Computed properties of HfTaO4 (P2/m)

The starting structure is that of HfS2 (P-3m1), with S replaced by O and half of the Hf replaced by Ta in one ordered arrangement.

How was it computed?
Structure relaxed by r2SCAN+D3(BJ) in the program VASP. Also run on that structure: RPA@r2SCAN (VASP). Relaxed separately: rev-vdW-DF2 (VASP).

Computing times, on virtual CPUs of a shared Intel Xeon server
Method | k-points | One run
r2SCAN+D3(BJ) (VASP) | 9×12×7 | not given
r2SCAN+D3(BJ) (GPAW) | 9×12×7 | 4.6 min on 8 CPUs
rev-vdW-DF2 (VASP) | 9×12×7 | not given
rMGGAC (VASP) | 9×12×7 | not given
r2SCAN+rVV10 (VASP) | 9×12×7 | not given
RPA@r2SCAN (VASP) | n/a | not given
One run is the wall time to compute the 6-atom cell from scratch, at fixed geometry with those k-points, plus any analysis of its bands, orbitals and charges, which differs between methods. The RPA's time for a cell covers about twenty starts of its program, on the primitive cell and several k-meshes, which count as one run.

The RPA's numerical error is about 5 meV per atom in a crystal with a clear gap and 15 in one without (40 in a magnetic metal), or at times three times that, so it doesn't resolve smaller differences. The density of states is a broadened average over interpolated bands, and can be 20% or more from the value at the Fermi level itself.

Where are the atoms?
The crystal is monoclinic (P2/m). Its primitive cell in extended XYZ format, in Å:
6
Lattice="4.3297 0 -0.0364 0 3.1757 0 -0.0421 0 5.5355" pbc="T T T"
O 0.929 1.588 4.59
O 3.34 0 3.647
O 0.947 0 1.852
O 3.359 1.588 0.909
Hf 0 0 0
Ta -0.021 1.588 2.768

What does the calculation predict?
Property | Method and value
Formation energy (eV/atom) | r2SCAN+D3(BJ) gives −3.021, rev-vdW-DF2 gives −2.936, RPA@r2SCAN gives −2.882
Volume per atom (Å³) | r2SCAN+D3(BJ) gives 12.68, rev-vdW-DF2 gives 12.94
Density of states within 0.4 eV of E_F (states/eV per atom) | r2SCAN+D3(BJ) gives 0.57, rev-vdW-DF2 gives 0.63

It has no band gap in r2SCAN+D3(BJ), and the states at the Fermi level are mainly Ta d. The hybrid HSE06+D3(BJ) in the program VASP has no result, as it failed a test of convergence.